Relaxed structures: BaSe3

In BaSe3, every Se atom was replaced by S or Te. Each began in the structure of BaSe3, and the atoms and the lattice relaxed within its symmetry.

BaSe3 (P-421m), relaxed in SCAN (GPAW):
{"group": "P-42_1m", "cell": {"a": 7.352, "c": 4.289}, "sites": [["Ba", "2a", 0, 0, 0], ["Se", "2c", 0, 0.5, 0.8191], ["Se", "4e", 0.1914, 0.6914, 0.5144]]}

BaS3 (P-421m), relaxed in SCAN (GPAW):
{"group": "P-42_1m", "cell": {"a": 6.933, "c": 4.2}, "sites": [["Ba", "2a", 0, 0, 0], ["S", "2c", 0, 0.5, 0.7906], ["S", "4e", 0.1787, 0.6787, 0.5231]]}

BaTe3 (P-421m), relaxed in SCAN (GPAW):
{"group": "P-42_1m", "cell": {"a": 8.017, "c": 4.449}, "sites": [["Ba", "2a", 0, 0, 0], ["Te", "2c", 0, 0.5, 0.8698], ["Te", "4e", 0.1995, 0.6995, 0.5007]]}

BaTe3 (P-421m), held on the lattice of BaSe3, relaxed in PBEsol (VASP):
{"group": "P-42_1m", "cell": {"a": 7.221, "c": 4.134}, "sites": [["Ba", "2a", 0, 0, 0], ["Te", "2c", 0, 0.5, 0.9988], ["Te", "4e", 0.2054, 0.7054, 0.5002]]}
